Relaxed structures: AgGa2Al3

Films of AgGa2Al3 with (010) faces were cut to different thicknesses. Each has the bulk's composition, and bare surfaces. Indices refer to the conventional cell of the ordered crystal (C2/m). On the hexagonal axes of the simpler crystal in which Ga and Ag aren't told apart, (010) is of the type {11-20}. The in-plane lattice was held at the bulk's, and all atoms relaxed.

AgGa2Al3 (C2/m), relaxed in PBEsol (GPAW):
{"group": "C2/m", "cell": {"a": 4.966, "b": 8.593, "c": 9.454, "beta": 98.87}, "sites": [["Ag", "4g", 0, 0.3333, 0], ["Al", "4i", 0.2426, 0.5, 0.2451], ["Al", "8j", 0.2441, 0.1673, 0.2458], ["Ga", "2a", 0, 0, 0], ["Ga", "2d", 0, 0.5, 0.5], ["Ga", "4h", 0, 0.1665, 0.5]]}

The (010) surface of AgGa2Al3 (C2/m), 4.3 Å film, relaxed in r2SCAN (VASP):
12
Lattice="9.4094 0.061 0 -0.8229 4.881 0 0 0 15.9092" pbc="T T F"
Ag 0 0 6.546
Ga 4.293 2.471 6.485
Al 6.798 1.323 6.56
Al 1.788 3.619 6.56
Ga 4.705 0.03 7.955
Al 2.128 1.201 7.955
Ga -0.411 2.44 7.955
Al 6.458 3.741 7.955
Al 6.798 1.323 9.349
Al 1.788 3.619 9.349
Ag 0 0 9.363
Ga 4.293 2.471 9.424

The (010) surface of AgGa2Al3 (C2/m), 4.3 Å film, relaxed in PBEsol (GPAW):
12
Lattice="9.4569 0.0826 0 -0.816 4.9 0 0 0 15.9092" pbc="T T F"
Al 6.861 1.33 6.547
Ga 4.32 2.491 6.482
Al 1.78 3.652 6.547
Ag 0 0 6.568
Ga 4.728 0.041 7.955
Al 2.124 1.217 7.955
Ga -0.408 2.45 7.955
Al 6.517 3.765 7.955
Ag 0 0 9.341
Al 6.861 1.33 9.362
Ga 4.32 2.491 9.427
Al 1.78 3.652 9.362

The (010) surface of AgGa2Al3 (C2/m), 8.7 Å film, relaxed in r2SCAN (VASP):
24
Lattice="9.4094 0.061 0 -0.8229 4.881 0 0 0 20.2499" pbc="T T F"
Ag 0 0 6.659
Al 6.884 1.2 6.737
Ga 4.293 2.471 6.727
Al 1.702 3.742 6.737
Ga -0.411 2.44 7.834
Ga 4.705 0.03 7.913
Al 2.092 1.29 7.942
Al 6.494 3.652 7.942
Ag 0 0 9.498
Al 6.865 1.225 9.466
Ga 4.293 2.471 9.491
Al 1.721 3.717 9.466
Ga 4.705 0.03 10.759
Al 2.133 1.277 10.784
Ag -0.411 2.44 10.752
Al 6.454 3.665 10.784
Al 6.905 1.211 12.308
Ga 4.293 2.471 12.337
Al 1.681 3.731 12.308
Ga 0 0 12.416
Ga 4.705 0.03 13.522
Al 2.114 1.301 13.513
Al 6.473 3.641 13.513
Ag -0.411 2.44 13.591

The (010) surface of AgGa2Al3 (C2/m), 8.7 Å film, relaxed in PBEsol (GPAW):
24
Lattice="9.4569 0.0826 0 -0.816 4.9 0 0 0 20.2499" pbc="T T F"
Ag 0 0 6.723
Al 6.932 1.204 6.713
Ga 4.32 2.491 6.667
Al 1.709 3.778 6.713
Ga -0.408 2.45 7.845
Ga 4.728 0.041 7.927
Al 2.101 1.305 7.938
Al 6.54 3.678 7.938
Ag 0 0 9.533
Al 6.921 1.237 9.469
Ga 4.32 2.491 9.464
Al 1.72 3.745 9.469
Ag -0.408 2.45 10.717
Ga 4.728 0.041 10.786
Al 2.128 1.295 10.781
Al 6.513 3.687 10.781
Al 6.948 1.228 12.312
Ga 4.32 2.491 12.323
Al 1.693 3.755 12.312
Ga 0 0 12.405
Al 2.117 1.328 13.537
Ag -0.408 2.45 13.527
Al 6.524 3.654 13.537
Ga 4.728 0.041 13.583

The (010) surface of AgGa2Al3 (C2/m), 13.0 Å film, relaxed in r2SCAN (VASP):
36
Lattice="9.4094 0.061 0 -0.8229 4.881 0 0 0 24.5907" pbc="T T F"
Ga 4.293 2.471 6.603
Ag 0 0 6.66
Al 6.822 1.287 6.682
Al 1.764 3.655 6.682
Ga -0.411 2.44 7.82
Ga 4.705 0.03 7.883
Al 2.155 1.218 7.941
Al 6.431 3.724 7.941
Al 6.841 1.277 9.449
Ga 4.293 2.471 9.422
Al 1.745 3.665 9.449
Ag 0 0 9.491
Ga 4.705 0.03 10.737
Al 2.175 1.246 10.848
Al 6.411 3.696 10.848
Ag -0.411 2.44 10.866
Ga 0 0 12.295
Al 6.811 1.223 12.295
Ga 4.293 2.471 12.295
Al 1.776 3.719 12.295
Al 2.175 1.246 13.743
Ag -0.411 2.44 13.724
Al 6.411 3.696 13.743
Ga 4.705 0.03 13.854
Ag 0 0 15.1
Al 6.841 1.277 15.142
Al 1.745 3.665 15.142
Ga 4.293 2.471 15.169
Al 2.155 1.218 16.65
Al 6.431 3.724 16.65
Ga 4.705 0.03 16.707
Ga -0.411 2.44 16.771
Ag 0 0 17.931
Al 6.822 1.287 17.908
Al 1.764 3.655 17.908
Ga 4.293 2.471 17.988

The (010) surface of AgGa2Al3 (C2/m), 13.0 Å film, relaxed in PBEsol (GPAW):
36
Lattice="9.4569 0.0826 0 -0.816 4.9 0 0 0 24.5907" pbc="T T F"
Ga 4.32 2.491 6.566
Ag 0 0 6.712
Al 6.884 1.293 6.659
Al 1.757 3.69 6.659
Ga -0.408 2.45 7.843
Ga 4.728 0.041 7.88
Al 2.154 1.232 7.927
Al 6.487 3.75 7.927
Al 6.902 1.298 9.448
Ga 4.32 2.491 9.41
Al 1.739 3.685 9.448
Ag 0 0 9.517
Ga 4.728 0.041 10.762
Al 2.171 1.256 10.843
Al 6.47 3.727 10.843
Ag -0.408 2.45 10.864
Ga 0 0 12.295
Al 6.875 1.262 12.295
Ga 4.32 2.491 12.295
Al 1.766 3.721 12.295
Al 2.171 1.256 13.747
Ag -0.408 2.45 13.726
Al 6.47 3.727 13.747
Ga 4.728 0.041 13.828
Ag 0 0 15.073
Al 6.902 1.298 15.143
Al 1.739 3.685 15.143
Ga 4.32 2.491 15.181
Ga 4.728 0.041 16.71
Al 2.154 1.232 16.663
Ga -0.408 2.45 16.747
Al 6.487 3.75 16.663
Ag 0 0 17.879
Al 6.884 1.293 17.931
Al 1.757 3.69 17.931
Ga 4.32 2.491 18.025
